Relaxed structures: InAlAsSb

One point defect at a time was put into strained InAlAsSb: Sb-on-As antisite; As-on-In antisite; Sb vacancy. The perfect cell has 28 atoms. Its lattice was held, and the atoms relaxed.

InAlAsSb (R3m), under -1.2% of biaxial strain in the (0001) plane (on the ordered crystal's own axes), relaxed in PBE (VASP):
{"group": "R3m", "cell": {"a": 4.344, "c": 21.545}, "sites": [["Al", "3a", 0, 0, 0.9949], ["As", "3a", 0, 0, 0.88], ["In", "3a", 0, 0, 0.504], ["Sb", "3a", 0, 0, 0.3712]]}

A neutral Sb-on-As antisite in InAlAsSb (R3m), under -1.2% of biaxial strain in the (0001) plane (on the ordered crystal's own axes), 28-atom cell, relaxed in PBE (VASP):
{"group": "R3", "cell": {"a": 11.493, "c": 21.545}, "sites": [["Al", "3a", 0, 0, 0.2831], ["Al", "9b", 0.0476, 0.2374, 0.9585], ["Al", "9b", 0.1436, 0.7153, 0.2905], ["As", "9b", 0.0445, 0.2349, 0.0731], ["As", "9b", 0.1437, 0.7125, 0.4052], ["In", "3a", 0, 0, 0.7819], ["In", "9b", 0.0505, 0.2497, 0.4506], ["In", "9b", 0.1399, 0.7117, 0.7814], ["Sb", "3a", 0, 0, 0.4057], ["Sb", "3a", 0, 0, 0.9148], ["Sb", "9b", 0.0487, 0.24, 0.5824], ["Sb", "9b", 0.1408, 0.7153, 0.9133]]}

A neutral As-on-In antisite in InAlAsSb (R3m), under -1.2% of biaxial strain in the (0001) plane (on the ordered crystal's own axes), 28-atom cell, relaxed in PBE (VASP):
{"group": "R3", "cell": {"a": 11.493, "c": 21.545}, "sites": [["Al", "3a", 0, 0, 0.1481], ["Al", "9b", 0.0478, 0.2374, 0.8148], ["Al", "9b", 0.1438, 0.7145, 0.1475], ["As", "3a", 0, 0, 0.263], ["As", "3a", 0, 0, 0.6372], ["As", "9b", 0.0492, 0.2387, 0.9297], ["As", "9b", 0.1448, 0.7136, 0.2626], ["In", "9b", 0.0477, 0.2388, 0.3057], ["In", "9b", 0.144, 0.7164, 0.6393], ["Sb", "3a", 0, 0, 0.7718], ["Sb", "9b", 0.0483, 0.2391, 0.4383], ["Sb", "9b", 0.1425, 0.7142, 0.7721]]}

A neutral Sb vacancy in InAlAsSb (R3m), under -1.2% of biaxial strain in the (0001) plane (on the ordered crystal's own axes), 28-atom cell, spin-polarized, relaxed in PBE (VASP):
{"group": "R3", "cell": {"a": 11.493, "c": 21.545}, "sites": [["Al", "3a", 0, 0, 0.1465], ["Al", "9b", 0.0442, 0.2289, 0.8134], ["Al", "9b", 0.1473, 0.7186, 0.15], ["As", "3a", 0, 0, 0.2609], ["As", "9b", 0.0447, 0.2338, 0.9279], ["As", "9b", 0.1552, 0.7116, 0.265], ["In", "3a", 0, 0, 0.6725], ["In", "9b", 0.0527, 0.242, 0.301], ["In", "9b", 0.1358, 0.7122, 0.6363], ["Sb", "9b", 0.0536, 0.2416, 0.4355], ["Sb", "9b", 0.1397, 0.7163, 0.7703]]}
